Relaxed structures: Y3NiAl3Ge2

Films of Y3NiAl3Ge2 with (10-10) faces were cut to different thicknesses. Each has the bulk's composition, and bare surfaces. The in-plane lattice was held at the bulk's, and all atoms relaxed.

Y3NiAl3Ge2 (P-62m), relaxed in r2SCAN (our DFT code):
{"group": "P-62m", "cell": {"a": 6.938, "c": 4.161}, "sites": [["Al", "3g", 0, 0.7737, 0.5], ["Ge", "2d", "1/3", "2/3", 0.5], ["Ni", "1a", 0, 0, 0], ["Y", "3f", 0, 0.4032, 0]]}

Y3NiAl3Ge2 (P-62m), relaxed in GAM (VASP):
{"group": "P-62m", "cell": {"a": 6.855, "c": 4.199}, "sites": [["Al", "3g", 0, 0.7698, 0.5], ["Ge", "2d", "1/3", "2/3", 0.5], ["Ni", "1a", 0, 0, 0], ["Y", "3f", 0, 0.4106, 0]]}

Y3NiAl3Ge2 (P-62m), relaxed in r2SCAN+rVV10 (our DFT code):
{"group": "P-62m", "cell": {"a": 6.916, "c": 4.152}, "sites": [["Al", "3g", 0, 0.7732, 0.5], ["Ge", "2d", "1/3", "2/3", 0.5], ["Ni", "1a", 0, 0, 0], ["Y", "3f", 0, 0.4036, 0]]}

The (10-10) surface of Y3NiAl3Ge2 (P-62m), 6.0 Å film, relaxed in r2SCAN (our DFT code):
9
Lattice="6.9381 0 0 0 4.1608 0 0 0 17.815" pbc="T T F"
Y 4.902 0 6.517
Ge 6.863 2.08 6.86
Al 2.666 2.08 7.577
Y 0.649 0 8.908
Ni 3.522 0 8.908
Al 5.125 2.08 8.908
Al 2.666 2.08 10.238
Ge 6.863 2.08 10.955
Y 4.902 0 11.298

The (10-10) surface of Y3NiAl3Ge2 (P-62m), 6.0 Å film, relaxed in PBEsol (our DFT code):
9
Lattice="6.8807 0 0 0 4.1282 0 0 0 17.815" pbc="T T F"
Y 4.852 0 6.535
Ge 6.816 2.064 6.862
Al 2.635 2.064 7.57
Y 0.644 0 8.908
Ni 3.501 0 8.908
Al 5.094 2.064 8.908
Al 2.635 2.064 10.245
Ge 6.816 2.064 10.953
Y 4.852 0 11.28

The (10-10) surface of Y3NiAl3Ge2 (P-62m), 6.0 Å film, relaxed in GAM (VASP):
9
Lattice="6.855 0 0 0 4.1989 0 0 0 17.815" pbc="T T F"
Y 4.772 0 6.537
Ge 6.851 2.099 6.729
Al 2.629 2.099 7.582
Y 0.604 0 8.908
Ni 3.484 0 8.908
Al 5.11 2.099 8.908
Al 2.629 2.099 10.233
Ge 6.851 2.099 11.086
Y 4.772 0 11.278

The (10-10) surface of Y3NiAl3Ge2 (P-62m), 6.0 Å film, relaxed in r2SCAN+rVV10 (our DFT code):
9
Lattice="6.9161 0 0 0 4.1521 0 0 0 17.815" pbc="T T F"
Y 4.884 0 6.515
Ge 6.847 2.076 6.862
Al 2.655 2.076 7.575
Y 0.645 0 8.908
Ni 3.514 0 8.908
Al 5.108 2.076 8.908
Al 2.655 2.076 10.24
Ge 6.847 2.076 10.953
Y 4.884 0 11.3

The (10-10) surface of Y3NiAl3Ge2 (P-62m), 11.9 Å film, relaxed in r2SCAN (our DFT code):
18
Lattice="6.9381 0 0 0 4.1608 0 0 0 23.7739" pbc="T T F"
Y 4.853 0 6.519
Ge 6.841 2.08 6.857
Al 2.68 2.08 7.517
Y 0.674 0 8.808
Al 5.082 2.08 8.871
Ni 3.486 0 8.981
Al 2.696 2.08 10.234
Ge 0.006 2.08 10.876
Y 4.904 0 11.352
Y 1.435 0 12.422
Ge 3.475 2.08 12.898
Al 6.166 2.08 13.54
Ni 0.017 0 14.793
Al 1.613 2.08 14.903
Y 4.143 0 14.966
Al 6.149 2.08 16.257
Ge 3.372 2.08 16.917
Y 1.383 0 17.255

The (10-10) surface of Y3NiAl3Ge2 (P-62m), 11.9 Å film, relaxed in PBEsol (our DFT code):
18
Lattice="6.8807 0 0 0 4.1282 0 0 0 23.7739" pbc="T T F"
Y 4.817 0 6.565
Ge 6.794 2.064 6.886
Al 2.647 2.064 7.543
Y 0.664 0 8.844
Al 5.05 2.064 8.894
Ni 3.461 0 8.989
Al 2.664 2.064 10.262
Ge 0.006 2.064 10.886
Y 4.86 0 11.348
Y 1.42 0 12.426
Ge 3.447 2.064 12.888
Al 6.104 2.064 13.512
Ni 0.021 0 14.785
Y 4.104 0 14.93
Al 1.61 2.064 14.879
Al 6.087 2.064 16.231
Ge 3.354 2.064 16.888
Y 1.376 0 17.209

The (10-10) surface of Y3NiAl3Ge2 (P-62m), 11.9 Å film, relaxed in GAM (VASP):
18
Lattice="6.855 0 0 0 4.1989 0 0 0 23.7739" pbc="T T F"
Y 4.711 0 6.586
Ge 6.786 2.099 6.747
Al 2.612 2.099 7.612
Y 0.611 0 8.829
Al 5.055 2.099 8.879
Ni 3.445 0 9.031
Al 2.685 2.099 10.312
Ge 0.042 2.099 10.866
Y 4.901 0 11.392
Y 1.473 0 12.382
Ge 3.469 2.099 12.908
Al 6.113 2.099 13.462
Ni 0.018 0 14.743
Y 4.039 0 14.945
Al 1.628 2.099 14.895
Al 6.039 2.099 16.162
Ge 3.358 2.099 17.026
Y 1.283 0 17.188

The (10-10) surface of Y3NiAl3Ge2 (P-62m), 11.9 Å film, relaxed in r2SCAN+rVV10 (our DFT code):
18
Lattice="6.9161 0 0 0 4.1521 0 0 0 23.7739" pbc="T T F"
Y 4.836 0 6.524
Ge 6.825 2.076 6.867
Al 2.667 2.076 7.522
Y 0.669 0 8.819
Al 5.066 2.076 8.878
Ni 3.477 0 8.987
Al 2.687 2.076 10.24
Ge 0.007 2.076 10.879
Y 4.889 0 11.354
Y 1.431 0 12.42
Ge 3.465 2.076 12.895
Al 6.145 2.076 13.534
Ni 0.019 0 14.786
Al 1.608 2.076 14.896
Y 4.127 0 14.955
Al 6.125 2.076 16.251
Ge 3.367 2.076 16.907
Y 1.378 0 17.25

The (10-10) surface of Y3NiAl3Ge2 (P-62m), 17.9 Å film, relaxed in r2SCAN (our DFT code):
27
Lattice="6.9381 0 0 0 4.1608 0 0 0 29.7328" pbc="T T F"
Y 4.833 0 6.514
Ge 6.819 2.08 6.847
Al 2.651 2.08 7.505
Y 0.655 0 8.799
Al 5.06 2.08 8.858
Ni 3.465 0 8.957
Al 2.676 2.08 10.218
Ge 6.936 2.08 10.876
Y 4.885 0 11.304
Y 1.437 0 12.418
Ge 3.489 2.08 12.877
Al 6.201 2.08 13.507
Ni 0.052 0 14.866
Y 4.181 0 14.866
Al 1.624 2.08 14.866
Al 6.201 2.08 16.226
Ge 3.489 2.08 16.855
Y 1.437 0 17.315
Y 4.885 0 18.429
Ge 6.936 2.08 18.857
Al 2.676 2.08 19.515
Ni 3.465 0 20.776
Y 0.655 0 20.934
Al 5.06 2.08 20.875
Al 2.651 2.08 22.228
Ge 6.819 2.08 22.886
Y 4.833 0 23.219

The (10-10) surface of Y3NiAl3Ge2 (P-62m), 17.9 Å film, relaxed in PBEsol (our DFT code):
27
Lattice="6.8807 0 0 0 4.1282 0 0 0 29.7328" pbc="T T F"
Y 4.798 0 6.584
Ge 6.775 2.064 6.901
Al 2.624 2.064 7.554
Y 0.649 0 8.857
Al 5.033 2.064 8.908
Ni 3.444 0 8.996
Al 2.649 2.064 10.27
Ge 0 2.064 10.905
Y 4.845 0 11.334
Y 1.422 0 12.439
Ge 3.456 2.064 12.891
Al 6.132 2.064 13.506
Ni 0.044 0 14.866
Y 4.135 0 14.866
Al 1.616 2.064 14.866
Al 6.132 2.064 16.227
Ge 3.456 2.064 16.842
Y 1.422 0 17.294
Y 4.845 0 18.399
Ge 0 2.064 18.828
Al 2.649 2.064 19.463
Ni 3.444 0 20.737
Al 5.033 2.064 20.825
Y 0.649 0 20.876
Al 2.624 2.064 22.179
Ge 6.775 2.064 22.832
Y 4.798 0 23.149

The (10-10) surface of Y3NiAl3Ge2 (P-62m), 17.9 Å film, relaxed in GAM (VASP):
27
Lattice="6.855 0 0 0 4.1989 0 0 0 29.7328" pbc="T T F"
Y 4.684 0 6.612
Ge 6.759 2.099 6.769
Al 2.586 2.099 7.626
Y 0.588 0 8.844
Al 5.033 2.099 8.902
Ni 3.421 0 9.044
Al 2.66 2.099 10.321
Ge 0.027 2.099 10.886
Y 4.883 0 11.388
Y 1.451 0 12.408
Ge 3.464 2.099 12.894
Al 6.119 2.099 13.493
Ni 0.053 0 14.866
Y 4.085 0 14.866
Al 1.628 2.099 14.866
Al 6.119 2.099 16.24
Ge 3.464 2.099 16.838
Y 1.451 0 17.324
Y 4.883 0 18.345
Ge 0.027 2.099 18.847
Al 2.66 2.099 19.412
Ni 3.421 0 20.688
Al 5.033 2.099 20.831
Y 0.588 0 20.888
Al 2.586 2.099 22.107
Ge 6.759 2.099 22.964
Y 4.684 0 23.121

The (10-10) surface of Y3NiAl3Ge2 (P-62m), 17.9 Å film, relaxed in r2SCAN+rVV10 (our DFT code):
27
Lattice="6.9161 0 0 0 4.1521 0 0 0 29.7328" pbc="T T F"
Y 4.817 0 6.528
Ge 6.803 2.076 6.865
Al 2.638 2.076 7.52
Y 0.651 0 8.818
Al 5.045 2.076 8.874
Ni 3.456 0 8.973
Al 2.667 2.076 10.232
Ge -0.001 2.076 10.886
Y 4.871 0 11.315
Y 1.433 0 12.424
Ge 3.479 2.076 12.883
Al 6.178 2.076 13.508
Ni 0.051 0 14.866
Y 4.164 0 14.866
Al 1.621 2.076 14.866
Al 6.178 2.076 16.225
Ge 3.479 2.076 16.85
Y 1.433 0 17.309
Y 4.871 0 18.417
Ge -0.001 2.076 18.847
Al 2.667 2.076 19.501
Ni 3.456 0 20.76
Y 0.651 0 20.915
Al 5.045 2.076 20.859
Al 2.638 2.076 22.213
Ge 6.803 2.076 22.868
Y 4.817 0 23.205
